Relaxed structures: AlNbO4

A uniaxial stress strained AlNbO4 along [100]. Positive strain is tensile. Indices refer to the conventional cell of the ordered crystal (C2/m). The atoms and the rest of the lattice relaxed, so that the only stress is the imposed one.

AlNbO4 (C2/m), -0.5% uniaxial strain along [100], relaxed in PBE (GPAW):
{"group": "C2/m", "cell": {"a": 12.183, "b": 3.795, "c": 6.541, "beta": 107.72}, "sites": [["Al", "4i", 0.2022, 0, 0.8225], ["Nb", "4i", 0.1045, 0, 0.2375], ["O", "4i", 0.0561, 0, 0.8603], ["O", "4i", 0.1401, 0, 0.5234], ["O", "4i", 0.1415, 0.5, 0.2048], ["O", "4i", 0.2372, 0.5, 0.8575]]}

AlNbO4 (C2/m), +0.5% uniaxial strain along [100], relaxed in PBE (GPAW):
{"group": "C2/m", "cell": {"a": 12.306, "b": 3.783, "c": 6.532, "beta": 107.93}, "sites": [["Al", "4i", 0.2017, 0, 0.8225], ["Nb", "4i", 0.104, 0, 0.2364], ["O", "4i", 0.0557, 0, 0.8595], ["O", "4i", 0.1401, 0, 0.5231], ["O", "4i", 0.1419, 0.5, 0.2044], ["O", "4i", 0.2376, 0.5, 0.8576]]}

AlNbO4 (C2/m), +1% uniaxial strain along [100], relaxed in PBE (GPAW):
{"group": "C2/m", "cell": {"a": 12.367, "b": 3.777, "c": 6.528, "beta": 108.04}, "sites": [["Al", "4i", 0.2015, 0, 0.8226], ["Nb", "4i", 0.1038, 0, 0.2358], ["O", "4i", 0.0555, 0, 0.8591], ["O", "4i", 0.1401, 0, 0.523], ["O", "4i", 0.1421, 0.5, 0.2042], ["O", "4i", 0.2379, 0.5, 0.8577]]}

AlNbO4 (C2/m), +1% uniaxial strain along [100], other dimensions held, relaxed in PBE (GPAW):
{"group": "C2/m", "cell": {"a": 12.367, "b": 3.789, "c": 6.542, "beta": 107.99}, "sites": [["Al", "4i", 0.2017, 0, 0.8225], ["Nb", "4i", 0.1039, 0, 0.236], ["O", "4i", 0.0554, 0, 0.8588], ["O", "4i", 0.1403, 0, 0.5227], ["O", "4i", 0.142, 0.5, 0.2044], ["O", "4i", 0.2381, 0.5, 0.858]]}
